Relaxed structures from a DFT study of Ru on Hf's site in HfO2 (P42/nmc)

They can include metastable forms and reference structures, such as a clean host or a free molecule. Learned potentials proposed many of the starting structures, and made any amorphous part.

A periodic cell (Hf19O40Ru, charge -2), relaxed in r2SCAN:
60
Lattice="3.5764 7.1528 -5.2019 3.5764 7.1528 5.2019 7.1528 -3.5764 -5.2019" pbc="T T T"
O 9.864 2.739 -8.094
O 8.051 4.473 -7.49
Hf 9.987 4.492 -6.598
Hf 6.336 4.452 -6.39
O 6.365 2.603 -5.534
O 9.729 2.758 -5.533
O 9.829 6.236 -5.535
O 6.275 6.331 -5.516
O 13.492 9.723 -5.498
O 4.645 4.44 -4.942
O 8.123 8.067 -4.912
O 8.174 0.862 -4.841
O 7.924 4.5 -4.842
O 11.372 8.109 -4.83
Hf 8.1 -0.943 -3.895
Hf 4.391 2.688 -3.919
Hf 8.05 2.68 -3.903
Hf 4.48 6.231 -3.928
Hf 7.998 6.305 -3.892
Hf 11.594 6.299 -3.938
Hf 8.037 9.861 -3.932
Hf 11.623 9.83 -3.822
O 6.234 5.945 -3.003
O 6.285 10.144 -3.002
O 6.303 -0.954 -2.915
O 2.628 2.58 -2.905
O 9.89 2.638 -2.945
O 6.21 2.728 -2.947
O 9.795 6.318 -2.918
O 9.804 9.772 -2.891
O 4.326 4.403 -2.355
O 8.196 11.69 -2.357
O 4.512 0.92 -2.317
O 7.896 8.023 -2.317
O 11.621 8.044 -2.287
O 4.624 8.06 -2.319
O 8.007 1.018 -2.248
O 8.094 4.35 -2.249
Hf 6.182 4.457 -1.484
Hf 6.339 11.632 -1.48
Hf 2.686 0.894 -1.405
Hf 9.686 8.02 -1.396
Hf 6.261 0.953 -1.226
Hf 9.84 4.409 -1.227
Hf 2.608 4.489 -1.193
Ru 6.259 8.042 -0.85
O 2.671 2.61 -0.316
O 6.19 2.793 -0.293
O 9.848 6.278 -0.33
O 6.358 5.993 -0.227
O 6.172 10.09 -0.231
O 0.823 0.871 0.289
O 4.299 4.5 0.26
O 4.421 8.044 0.294
O 8.097 8.045 0.295
O 8.31 4.401 0.375
Hf 8.079 6.211 1.262
Hf 4.556 6.251 1.283
O 6.317 6.363 2.298
O 4.436 8.025 2.885

A periodic cell (Hf19O40Ru, charge -2, atomic moments summing to 1.9 μB), relaxed in r2SCAN:
60
Lattice="3.5764 7.1528 -5.2019 3.5764 7.1528 5.2019 7.1528 -3.5764 -5.2019" pbc="T T T"
O 9.767 2.581 -8.097
O 8.041 4.535 -7.482
Hf 9.891 4.487 -6.559
Hf 6.288 4.464 -6.404
O 6.492 2.643 -5.555
O 9.944 6.256 -5.557
O 9.838 2.719 -5.538
O 6.397 6.326 -5.514
O 13.572 9.735 -5.522
O 4.703 4.442 -4.877
O 8.243 8.08 -4.852
O 11.597 8.056 -4.88
O 8.222 0.868 -4.829
O 8.053 4.507 -4.84
Hf 8.011 -0.99 -3.973
Hf 4.361 2.673 -3.872
Hf 8.009 2.669 -3.884
Hf 4.382 6.252 -3.913
Hf 7.927 6.301 -3.879
Hf 11.526 6.254 -3.923
Hf 7.961 9.847 -3.877
Hf 11.546 9.807 -3.875
O 6.185 10.078 -2.954
O 6.276 -0.761 -2.915
O 2.578 2.619 -2.886
O 6.199 2.741 -2.92
O 9.86 2.695 -2.936
O 6.167 6.03 -2.939
O 9.745 6.308 -2.932
O 9.777 9.813 -2.88
O 4.347 8.026 -2.554
O 4.441 0.97 -2.265
O 4.326 4.375 -2.317
O 11.545 8.01 -2.285
O 7.889 8.056 -2.315
O 8.105 11.66 -2.305
O 8.014 1.118 -2.231
O 8.037 4.41 -2.226
Hf 2.582 0.895 -1.399
Hf 6.14 4.468 -1.412
Hf 6.251 11.574 -1.379
Hf 6.235 0.945 -1.277
Hf 9.807 4.396 -1.274
Hf 9.678 8.03 -1.34
Hf 2.562 4.469 -1.246
Ru 6.182 8.003 -1.082
O 9.995 6.247 -0.369
O 2.731 2.61 -0.298
O 6.366 2.778 -0.279
O 6.449 6.046 -0.187
O 6.363 9.943 -0.209
O 0.94 0.833 0.161
O 4.463 8.024 0.223
O 4.413 4.471 0.265
O 8.417 4.423 0.429
O 8.33 8.048 0.372
Hf 4.471 6.247 1.272
Hf 8.033 6.239 1.301
O 6.244 6.364 2.311
O 4.391 8.071 2.799

A periodic cell (Hf19O40Ru, atomic moments summing to 1.9 μB), relaxed in r2SCAN:
60
Lattice="3.5764 7.1528 -5.2019 3.5764 7.1528 5.2019 7.1528 -3.5764 -5.2019" pbc="T T T"
O 9.861 2.777 -8.068
O 8.05 4.505 -7.492
Hf 9.97 4.458 -6.54
Hf 6.316 4.448 -6.43
O 6.271 6.299 -5.556
O 6.201 2.648 -5.472
O 9.914 2.7 -5.475
O 13.38 9.834 -5.474
O 9.882 6.188 -5.417
O 4.46 4.495 -4.964
O 8.104 0.915 -4.901
O 8.013 4.431 -4.905
O 8.122 8.013 -4.87
O 11.606 8.024 -4.861
Hf 8.13 -0.863 -3.892
Hf 4.468 2.731 -3.924
Hf 7.994 6.209 -3.897
Hf 4.472 6.268 -3.924
Hf 8.069 9.809 -3.925
Hf 11.633 9.832 -3.903
Hf 8.063 2.674 -3.845
Hf 11.543 6.266 -3.83
O 2.668 2.51 -2.987
O 6.226 5.89 -3.034
O 6.318 10.19 -3.026
O 9.877 2.589 -2.905
O 6.248 2.769 -2.908
O 9.832 9.732 -2.862
O 6.366 -1.012 -2.82
O 9.754 6.37 -2.823
O 4.586 0.848 -2.289
O 8.009 0.955 -2.281
O 4.353 4.35 -2.346
O 8.115 4.403 -2.287
O 11.645 8.005 -2.285
O 8.195 11.735 -2.347
O 4.698 8.031 -2.249
O 7.842 8.055 -2.244
Hf 2.699 0.888 -1.446
Hf 6.212 4.408 -1.415
Hf 6.339 11.675 -1.415
Hf 9.724 8.045 -1.339
Hf 6.305 0.849 -1.182
Hf 2.653 4.473 -1.229
Hf 9.818 4.503 -1.186
Ru 6.267 8.044 -0.938
O 6.188 6.193 -0.432
O 6.327 9.895 -0.416
O 2.688 2.626 -0.344
O 6.305 2.672 -0.272
O 9.806 6.316 -0.214
O 4.499 4.429 0.242
O 0.834 0.912 0.335
O 8.067 4.488 0.333
O 7.979 8.027 0.311
O 4.551 8.056 0.309
Hf 4.499 6.194 1.27
Hf 8.158 6.243 1.373
O 6.298 6.433 2.201
O 4.385 8.093 2.917

A periodic cell (Hf19O40Ru, charge +2, atomic moments summing to 1.9 μB), relaxed in r2SCAN:
60
Lattice="3.5764 7.1528 -5.2019 3.5764 7.1528 5.2019 7.1528 -3.5764 -5.2019" pbc="T T T"
O 9.895 2.84 -8.08
O 9.945 6.059 -8.007
O 8.004 4.446 -7.545
Hf 6.254 4.443 -6.51
Hf 9.819 4.437 -6.498
O 6.157 2.699 -5.463
O 9.939 2.66 -5.463
O 6.252 6.225 -5.544
O 13.333 9.884 -5.481
O 9.854 6.212 -5.39
O 7.984 0.943 -4.988
O 8.112 4.414 -4.989
O 4.317 4.456 -5.009
O 11.719 7.986 -4.931
O 8.014 8.034 -4.836
Hf 4.48 6.196 -3.965
Hf 8.044 9.895 -3.966
Hf 8.1 -0.827 -3.938
Hf 4.467 2.709 -3.901
Hf 8.05 2.679 -3.859
Hf 8 6.182 -3.942
Hf 11.627 9.834 -3.948
Hf 11.527 6.272 -3.805
O 2.662 2.541 -2.95
O 6.239 5.904 -3.019
O 6.284 10.192 -3.023
O 9.848 2.547 -2.892
O 6.251 2.815 -2.893
O 9.783 9.675 -2.877
O 9.728 6.457 -2.806
O 7.954 0.941 -2.352
O 4.381 4.4 -2.39
O 8.145 4.423 -2.356
O 8.144 11.693 -2.389
O 4.579 0.847 -2.271
O 11.674 8.069 -2.343
O 7.714 8.039 -2.171
O 4.809 8.063 -2.176
Hf 2.684 0.892 -1.37
Hf 6.255 4.406 -1.424
Hf 6.268 11.685 -1.424
Hf 2.694 4.491 -1.306
Hf 9.863 8.077 -1.297
Hf 6.297 0.832 -1.193
Hf 9.801 4.529 -1.194
Ru 6.262 8.045 -1.031
O 6.191 6.338 -0.37
O 6.323 9.752 -0.37
O 6.34 2.63 -0.279
O 2.696 2.709 -0.343
O 9.819 6.302 -0.188
O 4.625 4.481 0.192
O 7.952 4.53 0.269
O 7.947 8.012 0.337
O 4.565 8.077 0.334
O 0.93 0.903 0.364
Hf 4.48 6.227 1.301
Hf 8.148 6.242 1.398
O 6.283 6.398 2.251
O 4.366 8.094 2.931

A periodic cell (Hf19O40Ru, charge +4), relaxed in r2SCAN:
60
Lattice="3.5764 7.1528 -5.2019 3.5764 7.1528 5.2019 7.1528 -3.5764 -5.2019" pbc="T T T"
O 9.881 2.898 -8.088
O 9.987 6.017 -7.91
O 7.915 4.465 -7.586
Hf 9.666 4.397 -6.557
Hf 6.173 4.436 -6.467
Hf 9.9 7.884 -6.294
O 5.987 2.626 -5.481
O 10.104 2.731 -5.483
O 6.223 6.263 -5.536
O 13.281 9.908 -5.505
O 9.927 6.054 -5.281
O 8.071 1.017 -5.054
O 8.024 4.34 -5.057
O 4.324 4.506 -5.059
O 11.712 7.94 -4.951
O 8.138 7.976 -4.757
Hf 4.478 6.223 -3.974
Hf 11.625 9.835 -4.013
Hf 8.043 9.866 -3.974
Hf 8.086 -0.748 -3.943
Hf 4.464 2.79 -3.905
Hf 8.011 6.105 -3.946
Hf 8.048 2.68 -3.798
Hf 4.586 -0.909 -3.708
Hf 11.512 6.275 -3.708
O 6.25 5.915 -3.02
O 6.272 10.184 -3.019
O 2.692 2.535 -2.936
O 9.86 2.509 -2.919
O 6.237 2.858 -2.918
O 9.793 9.631 -2.881
O 9.685 6.503 -2.711
O 7.921 0.952 -2.383
O 4.384 4.435 -2.443
O 8.178 4.414 -2.388
O 11.756 8.06 -2.384
O 8.137 11.663 -2.445
O 4.617 0.754 -2.193
O 4.927 8.051 -2.062
O 7.61 8.063 -2.05
Hf 6.278 4.368 -1.451
Hf 2.682 0.894 -1.414
Hf 10.003 8.117 -1.355
Hf 6.244 11.727 -1.449
Hf 2.768 4.493 -1.268
Hf 9.772 4.635 -1.094
Ru 6.262 8.049 -0.874
O 6.148 6.304 -0.446
O 6.361 9.794 -0.435
O 6.389 2.611 -0.301
O 2.723 2.673 -0.329
O 9.745 6.46 -0.078
O 4.618 4.431 0.142
O 7.952 4.58 0.248
O 0.81 0.961 0.442
O 7.67 8.009 0.523
O 4.845 8.085 0.517
Hf 4.478 6.149 1.29
O 6.249 6.415 2.257
O 4.326 8.194 3.008

A periodic cell (Hf19O40Ru, charge -4), relaxed in r2SCAN:
60
Lattice="3.5764 7.1528 -5.2019 3.5764 7.1528 5.2019 7.1528 -3.5764 -5.2019" pbc="T T T"
O 9.803 2.503 -8.148
O 8.12 4.497 -7.523
Hf 9.919 4.511 -6.603
Hf 6.372 4.46 -6.412
O 6.547 2.599 -5.619
O 9.575 2.78 -5.615
O 9.567 6.28 -5.65
O 6.31 6.342 -5.454
O 13.42 9.709 -5.505
O 8.064 8.183 -5.07
O 4.685 4.41 -4.929
O 8.258 0.852 -4.766
O 7.861 4.524 -4.79
O 11.236 8.037 -4.799
Hf 8.065 -1.04 -3.991
Hf 8.034 6.423 -4.007
Hf 4.312 2.646 -3.868
Hf 8.056 2.689 -3.899
Hf 4.509 6.217 -3.873
Hf 8.003 9.889 -3.878
Hf 11.625 9.856 -3.947
Hf 11.686 6.233 -3.828
O 6.327 -0.688 -2.965
O 6.17 2.664 -2.962
O 9.948 2.71 -2.953
O 9.764 6.065 -2.965
O 6.305 6.043 -2.936
O 9.862 9.951 -2.934
O 6.215 10.059 -2.909
O 2.66 2.788 -2.674
O 4.352 8.001 -2.59
O 8.137 8.089 -2.601
O 4.436 0.912 -2.4
O 4.413 4.474 -2.313
O 11.56 7.95 -2.28
O 8.136 11.622 -2.321
O 8.061 1.185 -2.169
O 8.051 4.194 -2.194
Hf 6.221 4.513 -1.443
Hf 9.736 8.039 -1.428
Hf 6.332 11.612 -1.443
Hf 2.7 0.906 -1.336
Hf 6.255 0.982 -1.312
Hf 9.847 4.413 -1.317
Hf 2.591 4.493 -1.199
O 10.05 6.265 -0.425
O 6.236 2.839 -0.308
O 2.636 2.609 -0.226
O 6.357 6.028 -0.093
O 6.149 10.127 -0.055
Ru 6.254 8.075 -0.045
O 0.87 0.78 0.143
O 4.172 8.08 0.207
O 8.336 8.073 0.182
O 4.259 4.553 0.288
O 8.382 4.502 0.366
Hf 4.645 6.332 1.32
Hf 8.009 6.338 1.322
O 6.318 6.16 2.493
O 4.523 8.05 2.819

A periodic cell (Hf19O40Ru, charge -3, atomic moments summing to 1 μB), relaxed in r2SCAN:
60
Lattice="3.5764 7.1528 -5.2019 3.5764 7.1528 5.2019 7.1528 -3.5764 -5.2019" pbc="T T T"
O 9.825 2.514 -8.136
O 8.144 4.512 -7.513
Hf 9.935 4.489 -6.576
Hf 6.364 4.463 -6.417
O 6.525 2.606 -5.611
O 9.574 2.755 -5.611
O 9.746 6.263 -5.578
O 13.495 9.712 -5.513
O 6.281 6.338 -5.449
O 8.087 8.106 -5.033
O 4.71 4.407 -4.906
O 8.203 0.828 -4.819
O 7.898 4.534 -4.821
O 11.305 8.078 -4.835
Hf 8.084 -1.017 -3.945
Hf 8.048 2.681 -3.928
Hf 4.494 6.24 -3.909
Hf 11.6 6.269 -3.901
Hf 8.012 6.377 -3.942
Hf 8.024 9.848 -3.909
Hf 11.623 9.831 -3.888
Hf 4.308 2.698 -3.836
O 6.182 2.689 -2.972
O 9.915 2.677 -2.973
O 6.314 -0.716 -2.932
O 6.274 6.027 -2.931
O 9.785 6.082 -2.933
O 9.846 10.002 -2.933
O 6.245 10.066 -2.931
O 2.576 2.763 -2.743
O 4.381 8.009 -2.547
O 8.139 8.083 -2.544
O 4.425 0.958 -2.378
O 4.385 4.395 -2.31
O 11.529 8.008 -2.309
O 8.136 11.698 -2.31
O 8.039 1.14 -2.216
O 8.061 4.232 -2.219
Hf 6.213 4.466 -1.464
Hf 6.308 11.624 -1.463
Hf 9.738 8.025 -1.374
Hf 2.684 0.893 -1.335
Hf 6.244 0.961 -1.315
Hf 9.855 4.401 -1.316
Hf 2.58 4.475 -1.218
O 9.933 6.251 -0.375
O 6.186 2.803 -0.309
O 2.668 2.601 -0.246
Ru 6.262 8.045 -0.224
O 6.363 5.98 -0.107
O 6.162 10.11 -0.108
O 0.862 0.83 0.166
O 4.237 4.53 0.295
O 4.259 8.009 0.259
O 8.263 8.079 0.262
O 8.372 4.434 0.368
Hf 8.077 6.241 1.302
Hf 4.636 6.24 1.364
O 6.368 6.177 2.458
O 4.521 7.985 2.82

A periodic cell (Hf19O40Ru, charge -1, atomic moments summing to 1 μB), relaxed in r2SCAN:
60
Lattice="3.5764 7.1528 -5.2019 3.5764 7.1528 5.2019 7.1528 -3.5764 -5.2019" pbc="T T T"
O 9.867 2.749 -8.076
O 8.046 4.474 -7.477
Hf 9.979 4.484 -6.593
Hf 6.318 4.438 -6.402
O 6.284 2.608 -5.49
O 9.815 2.752 -5.49
O 9.864 6.213 -5.503
O 6.251 6.312 -5.531
O 13.448 9.776 -5.476
O 8.167 0.889 -4.856
O 4.551 4.455 -4.939
O 7.932 4.472 -4.856
O 8.108 8.036 -4.923
O 11.487 8.078 -4.844
Hf 8.109 -0.907 -3.898
Hf 4.442 2.696 -3.904
Hf 8.049 2.68 -3.868
Hf 4.476 6.258 -3.94
Hf 7.988 6.266 -3.896
Hf 11.587 6.27 -3.919
Hf 8.043 9.831 -3.94
Hf 11.624 9.832 -3.843
O 6.222 5.951 -2.99
O 6.298 10.14 -2.991
O 6.314 -0.979 -2.903
O 2.648 2.546 -2.945
O 9.866 2.632 -2.904
O 6.231 2.732 -2.905
O 9.784 6.341 -2.904
O 9.805 9.766 -2.873
O 4.54 0.887 -2.33
O 8.011 0.975 -2.256
O 4.349 4.379 -2.331
O 8.088 4.391 -2.257
O 7.879 8.035 -2.337
O 11.628 8.043 -2.275
O 4.643 8.055 -2.338
O 8.174 11.713 -2.332
Hf 2.686 0.893 -1.423
Hf 6.191 4.455 -1.416
Hf 9.696 8.031 -1.39
Hf 6.33 11.635 -1.415
Hf 6.275 0.918 -1.222
Hf 9.824 4.442 -1.222
Hf 2.628 4.499 -1.202
Ru 6.261 8.045 -0.992
O 2.695 2.626 -0.329
O 6.229 2.738 -0.273
O 6.311 6.125 -0.29
O 9.813 6.301 -0.301
O 6.212 9.965 -0.291
O 0.838 0.901 0.279
O 4.394 4.482 0.263
O 4.516 8.037 0.259
O 8.004 8.053 0.259
O 8.189 4.435 0.358
Hf 4.502 6.241 1.297
Hf 8.088 6.243 1.282
O 6.297 6.393 2.257
O 4.408 8.053 2.873

A periodic cell (Hf19O40Ru, charge +1, atomic moments summing to 2.9 μB), relaxed in r2SCAN:
60
Lattice="3.5764 7.1528 -5.2019 3.5764 7.1528 5.2019 7.1528 -3.5764 -5.2019" pbc="T T T"
O 9.837 2.845 -8.142
O 9.962 6.114 -7.951
O 8.014 4.52 -7.529
Hf 9.859 4.389 -6.584
Hf 6.259 4.535 -6.478
Hf 9.899 7.896 -6.321
O 6.033 2.694 -5.552
O 10.077 2.659 -5.552
O 13.237 9.878 -5.579
O 6.298 6.338 -5.501
O 9.94 6.069 -5.333
O 8.069 0.987 -4.996
O 8.041 4.363 -4.996
O 4.409 4.624 -5.027
O 11.655 7.948 -4.904
O 8.235 7.984 -4.776
Hf 4.442 2.849 -4.007
Hf 11.635 9.83 -4.037
Hf 8.072 -0.78 -3.925
Hf 8.048 6.128 -3.927
Hf 4.525 6.303 -3.851
Hf 8.018 9.779 -3.851
Hf 8.059 2.675 -3.811
Hf 11.545 6.251 -3.748
O 9.91 2.504 -2.995
O 6.208 2.848 -2.995
O 6.304 5.91 -3.013
O 6.238 10.173 -3.013
O 2.716 2.597 -2.909
O 9.858 9.664 -2.938
O 9.733 6.395 -2.75
O 8.168 4.372 -2.35
O 4.38 4.469 -2.417
O 8.164 11.614 -2.417
O 7.952 0.982 -2.348
O 11.684 7.99 -2.328
O 4.594 0.745 -2.202
O 4.745 7.97 -2.132
O 7.797 8.116 -2.125
Hf 2.695 0.889 -1.451
Hf 6.257 4.381 -1.445
Hf 9.841 8.118 -1.381
Hf 6.288 11.702 -1.446
Hf 2.709 4.392 -1.276
Hf 9.796 4.611 -1.119
Ru 6.27 8.042 -0.88
O 6.45 2.628 -0.374
O 6.13 6.179 -0.429
O 6.402 9.905 -0.425
O 2.665 2.59 -0.298
O 9.75 6.437 -0.13
O 4.55 4.305 0.174
O 8.031 4.56 0.295
O 0.727 0.943 0.423
O 4.78 8.047 0.465
O 7.75 8.034 0.47
Hf 4.523 6.079 1.193
Hf 8.151 6.256 1.455
O 6.247 6.334 2.291
O 4.372 8.187 3

A periodic cell (Hf19O40Ru, charge +3, atomic moments summing to 0.9 μB), relaxed in r2SCAN:
60
Lattice="3.5764 7.1528 -5.2019 3.5764 7.1528 5.2019 7.1528 -3.5764 -5.2019" pbc="T T T"
O 9.873 2.872 -8.116
O 9.986 6.036 -7.934
O 7.964 4.462 -7.575
Hf 9.739 4.388 -6.55
Hf 6.211 4.474 -6.509
Hf 9.893 7.9 -6.311
O 6.017 2.68 -5.501
O 10.082 2.681 -5.51
O 6.246 6.259 -5.506
O 13.245 9.911 -5.533
O 9.897 6.09 -5.308
O 8.042 1.015 -5.047
O 8.057 4.344 -5.048
O 4.298 4.526 -5.033
O 11.724 7.931 -4.948
O 8.115 7.996 -4.754
Hf 8.068 -0.747 -3.961
Hf 8.029 6.105 -3.964
Hf 11.626 9.836 -4.011
Hf 4.455 2.787 -3.926
Hf 4.515 6.228 -3.92
Hf 8.006 9.864 -3.919
Hf 8.045 2.68 -3.808
Hf 4.577 -0.893 -3.72
Hf 11.52 6.26 -3.724
O 6.293 5.925 -2.994
O 6.227 10.174 -2.994
O 9.867 2.497 -2.938
O 2.695 2.587 -2.893
O 6.225 2.864 -2.932
O 9.801 9.657 -2.904
O 9.687 6.486 -2.732
O 7.913 0.969 -2.382
O 8.184 4.396 -2.385
O 4.403 4.465 -2.417
O 11.712 8.063 -2.374
O 8.118 11.633 -2.417
O 4.595 0.752 -2.186
O 4.835 7.943 -2.064
O 7.687 8.164 -2.056
Hf 2.68 0.893 -1.38
Hf 6.284 4.372 -1.439
Hf 6.235 11.724 -1.44
Hf 2.735 4.458 -1.306
Hf 9.94 8.129 -1.347
Hf 9.777 4.622 -1.112
Ru 6.259 8.048 -0.934
O 6.162 6.327 -0.392
O 6.345 9.768 -0.385
O 6.423 2.609 -0.325
O 2.703 2.677 -0.302
O 9.775 6.428 -0.105
O 4.643 4.412 0.168
O 7.943 4.592 0.252
O 0.834 0.942 0.439
O 7.759 8.02 0.489
O 4.753 8.074 0.485
Hf 4.485 6.152 1.272
O 6.246 6.358 2.304
O 4.345 8.19 3.012

A periodic cell (Hf19O40Ru, charge -4), relaxed in r2SCAN:
60
Lattice="3.5764 7.1528 -5.2019 3.5764 7.1528 5.2019 7.1528 -3.5764 -5.2019" pbc="T T T"
O 9.839 2.122 -8.372
O 8.225 4.412 -7.655
Hf 6.311 4.476 -6.481
Hf 9.814 4.703 -6.361
O 9.501 2.735 -5.794
O 6.548 2.652 -5.652
O 13.708 9.751 -5.671
O 6.138 6.24 -5.479
O 9.654 6.53 -5.335
O 8.03 4.609 -4.96
O 11.626 8.148 -5.044
O 8.021 0.776 -4.895
O 4.722 4.304 -4.862
O 7.67 8.042 -4.739
Hf 8.096 2.688 -4.06
Hf 4.498 6.221 -4.024
Hf 11.602 6.33 -4.035
Hf 8.009 9.85 -3.959
Hf 8.063 -0.997 -3.768
Hf 11.576 9.795 -3.789
Hf 4.376 2.616 -3.684
Hf 8.041 6.335 -3.728
O 9.889 2.95 -3.178
O 6.334 2.657 -2.97
O 9.775 10.21 -2.986
O 6.189 6.033 -2.875
O 9.923 5.996 -2.874
O 6.22 -0.679 -2.801
O 6.316 9.898 -2.785
O 2.502 2.67 -2.741
O 4.05 7.788 -2.589
O 8.226 1.156 -2.396
O 8.332 8.018 -2.41
O 11.41 8.064 -2.386
O 8.033 4.454 -2.331
O 8.05 11.839 -2.254
O 4.452 4.21 -2.174
O 4.494 1.198 -2.078
Hf 9.888 4.341 -1.464
Hf 6.44 0.987 -1.437
Hf 2.587 4.469 -1.333
Hf 6.266 4.503 -1.331
Ru 5.312 8.825 -1.3
Hf 2.706 0.93 -1.174
Hf 6.301 11.463 -1.228
Hf 9.785 7.927 -1.105
O 6.075 2.667 -0.285
O 2.67 2.732 -0.199
O 9.813 6.072 -0.24
O 6.33 6.046 -0.038
O 6.419 9.883 0.042
O 8.165 4.243 0.172
O 1.009 0.921 0.259
O 4.281 8.01 0.303
O 4.214 4.575 0.361
O 8.341 8.001 0.511
Hf 8.103 6.059 1.167
Hf 4.697 6.251 1.428
O 6.511 6.257 2.446
O 4.596 7.821 2.908

A periodic cell (Hf19O40Ru, charge +4), relaxed in HSE06:
60
Lattice="3.5764 7.1528 -5.2019 3.5764 7.1528 5.2019 7.1528 -3.5764 -5.2019" pbc="T T T"
O 9.896 2.896 -8.079
O 9.986 6.015 -7.902
O 7.91 4.442 -7.614
Hf 9.644 4.394 -6.555
Hf 6.168 4.429 -6.487
Hf 9.897 7.883 -6.297
O 6.01 2.626 -5.459
O 10.084 2.733 -5.464
O 6.215 6.243 -5.513
O 13.288 9.906 -5.491
O 9.907 6.059 -5.27
O 8.083 1.014 -5.079
O 8.012 4.345 -5.081
O 11.723 7.932 -4.982
O 8.119 7.986 -4.762
Hf 8.091 -0.745 -3.954
Hf 8.005 6.105 -3.957
Hf 4.484 6.195 -3.992
Hf 11.624 9.836 -4.017
Hf 8.037 9.898 -3.991
Hf 4.468 2.761 -3.889
Hf 8.048 2.68 -3.809
Hf 4.576 -0.903 -3.707
Hf 11.52 6.269 -3.708
O 6.253 5.946 -2.997
O 6.268 10.153 -2.998
O 9.851 2.511 -2.899
O 2.691 2.551 -2.893
O 6.244 2.855 -2.898
O 9.778 9.631 -2.871
O 9.685 6.505 -2.701
O 4.394 4.446 -2.466
O 8.126 11.652 -2.465
O 7.909 0.946 -2.413
O 8.187 4.419 -2.416
O 11.761 8.081 -2.414
O 4.614 0.77 -2.211
O 4.944 8.047 -2.026
O 7.59 8.063 -2.013
Hf 6.285 4.38 -1.46
Hf 6.235 11.715 -1.46
Hf 2.681 0.893 -1.393
Hf 10.027 8.121 -1.354
Hf 2.774 4.502 -1.286
Hf 9.774 4.635 -1.098
Ru 6.26 8.048 -0.9
O 6.174 6.35 -0.408
O 6.337 9.747 -0.401
O 6.383 2.612 -0.288
O 2.732 2.694 -0.308
O 9.765 6.456 -0.068
O 4.639 4.465 0.119
O 7.88 11.627 0.119
O 7.945 4.589 0.218
O 0.828 0.954 0.436
O 7.668 8.008 0.511
O 4.848 8.086 0.507
Hf 4.473 6.179 1.308
O 6.25 6.397 2.303
O 4.327 8.175 2.99

A periodic cell (Hf19O40Ru, charge +2, net moment 2 μB), relaxed in HSE06:
60
Lattice="3.5764 7.1528 -5.2019 3.5764 7.1528 5.2019 7.1528 -3.5764 -5.2019" pbc="T T T"
O 9.901 2.843 -8.057
O 9.949 6.055 -7.989
O 8.003 4.444 -7.563
Hf 6.252 4.439 -6.512
Hf 9.825 4.44 -6.496
O 6.248 6.226 -5.525
O 13.334 9.885 -5.459
O 6.164 2.695 -5.441
O 9.932 2.664 -5.441
O 9.849 6.213 -5.371
O 7.993 0.942 -5.007
O 4.315 4.446 -5.024
O 8.104 4.415 -5.009
O 8.016 8.037 -4.856
O 11.726 7.983 -4.949
Hf 4.48 6.19 -3.966
Hf 8.043 9.903 -3.964
Hf 8.101 -0.827 -3.938
Hf 4.47 2.697 -3.898
Hf 8.05 2.678 -3.858
Hf 7.998 6.182 -3.942
Hf 11.627 9.835 -3.94
Hf 11.526 6.268 -3.807
O 6.239 5.91 -2.999
O 6.283 10.187 -3.002
O 2.662 2.542 -2.934
O 9.846 2.553 -2.869
O 6.252 2.811 -2.869
O 9.776 9.672 -2.854
O 9.724 6.462 -2.788
O 7.955 0.939 -2.369
O 4.381 4.397 -2.406
O 8.145 4.424 -2.373
O 11.675 8.07 -2.361
O 8.144 11.695 -2.406
O 4.583 0.846 -2.293
O 7.685 8.041 -2.181
O 4.837 8.059 -2.185
Hf 2.683 0.891 -1.374
Hf 6.257 4.407 -1.424
Hf 6.268 11.684 -1.424
Hf 2.695 4.494 -1.307
Hf 9.857 8.074 -1.293
Hf 6.299 0.831 -1.194
Hf 9.8 4.529 -1.194
Ru 6.263 8.046 -1.042
O 6.197 6.375 -0.369
O 6.316 9.716 -0.367
O 6.339 2.629 -0.257
O 2.7 2.708 -0.324
O 9.824 6.3 -0.169
O 4.627 4.491 0.176
O 0.929 0.901 0.345
O 7.945 4.532 0.25
O 7.949 8.011 0.307
O 4.563 8.078 0.304
Hf 4.477 6.238 1.305
Hf 8.149 6.245 1.396
O 6.285 6.398 2.267
O 4.362 8.095 2.909

A periodic cell (Hf19O40Ru, charge +1, net moment 3 μB), relaxed in HSE06:
60
Lattice="3.5764 7.1528 -5.2019 3.5764 7.1528 5.2019 7.1528 -3.5764 -5.2019" pbc="T T T"
O 9.844 2.843 -8.124
O 9.962 6.111 -7.943
O 8.012 4.512 -7.548
Hf 9.862 4.393 -6.584
Hf 6.258 4.53 -6.479
Hf 9.895 7.9 -6.325
O 13.242 9.88 -5.559
O 6.038 2.691 -5.532
O 10.074 2.661 -5.533
O 6.3 6.332 -5.483
O 9.935 6.075 -5.319
O 8.071 0.984 -5.016
O 8.041 4.366 -5.016
O 4.41 4.618 -5.039
O 11.662 7.948 -4.924
O 8.225 7.989 -4.795
Hf 4.442 2.844 -4.006
Hf 11.636 9.83 -4.035
Hf 8.072 -0.78 -3.924
Hf 8.046 6.129 -3.925
Hf 8.059 2.675 -3.811
Hf 4.531 6.3 -3.846
Hf 11.549 6.252 -3.75
Hf 8.012 9.784 -3.846
O 9.908 2.513 -2.978
O 6.21 2.84 -2.977
O 6.306 5.912 -2.999
O 6.236 10.172 -3
O 2.718 2.597 -2.891
O 9.851 9.665 -2.92
O 9.733 6.398 -2.741
O 7.948 0.982 -2.364
O 8.172 4.373 -2.366
O 4.379 4.471 -2.428
O 8.164 11.611 -2.429
O 11.684 7.996 -2.347
O 4.59 0.749 -2.223
O 4.768 7.971 -2.13
O 7.774 8.115 -2.124
Hf 2.694 0.888 -1.446
Hf 6.259 4.383 -1.44
Hf 9.837 8.113 -1.38
Hf 6.285 11.699 -1.441
Hf 2.708 4.395 -1.277
Hf 9.799 4.607 -1.122
Ru 6.271 8.043 -0.877
O 6.445 2.626 -0.353
O 6.139 6.201 -0.424
O 6.394 9.882 -0.42
O 2.663 2.595 -0.28
O 9.754 6.43 -0.117
O 4.55 4.312 0.162
O 8.024 4.56 0.276
O 0.737 0.94 0.405
O 7.736 8.029 0.443
O 4.795 8.053 0.437
Hf 4.522 6.086 1.195
Hf 8.148 6.254 1.453
O 6.246 6.333 2.309
O 4.374 8.181 2.978
